Crystal record: Pb3Hg3Se2Te4 (P3m1)

Pb3Hg3Se2Te4 was built from Cd3Hg3Se2Te4 (P3m1; itself made from CdTe by substitution) by replacing Cd by Pb.

How was it computed?
PBEsol: plane-wave DFT, gave the structure
HSE06: hybrid DFT, at the PBEsol geometry
PET-MAD-S 1.6: machine-learned potential, relaxed for itself

Computing times, on virtual CPUs of a shared Intel Xeon (Granite Rapids) server
Method | k-points | One run
PBEsol | 6×6×1 | 1.9 min on 1 CPU
HSE06 | 4×4×1 | 2.1 min on 6 CPUs
PET-MAD-S 1.6 | n/a | under 1 s on 1 CPU
One run is the wall time to compute the 12-atom cell from scratch, at fixed geometry with those k-points, plus any analysis of its bands, orbitals and charges, which differs between methods.

A machine-learned potential finds that this structure, once disturbed, distorts and gains at least 57 meV per atom. Spin-orbit coupling is left out of the properties listed below, though the crystal holds Hg, Pb and Te.

Where are the atoms?
The crystal is trigonal (P3m1). Its primitive cell in extended XYZ format, in Å:
12
Lattice="4.5952 0 0 -2.2976 -3.9796 0 0 0 -24.7679" pbc="T T T"
Se 0 0 -9.677
Se 2.298 -1.327 -5.446
Pb 2.298 -1.327 -20.405
Pb 2.298 -1.327 -8.505
Pb 0 -2.653 -4.23
Te 0 0 -21.925
Te 2.298 -1.327 -17.068
Te 0 -2.653 -13.275
Te 0 -2.653 -0.935
Hg 0 0 -0.027
Hg 0 -2.653 -16.129
Hg 0 0 -12.41

What does the calculation predict?
Property | Method and value
Band gap (eV) | PBEsol gives 0.19, HSE06 gives 0.88
Formation energy (eV/atom) | PBEsol gives −0.163, PET-MAD-S 1.6 gives −0.296
Volume per atom (Å³) | PBEsol gives 37.74, PET-MAD-S 1.6 gives 38.91
Highest TO phonon at Γ (cm⁻¹) | PBEsol gives 155, PET-MAD-S 1.6 gives 152

The PBEsol gap is so narrow that the bands may be crossed or inverted.

What is known of its stability?
At 0 K, PBEsol finds a vibration that is very soft or unstable.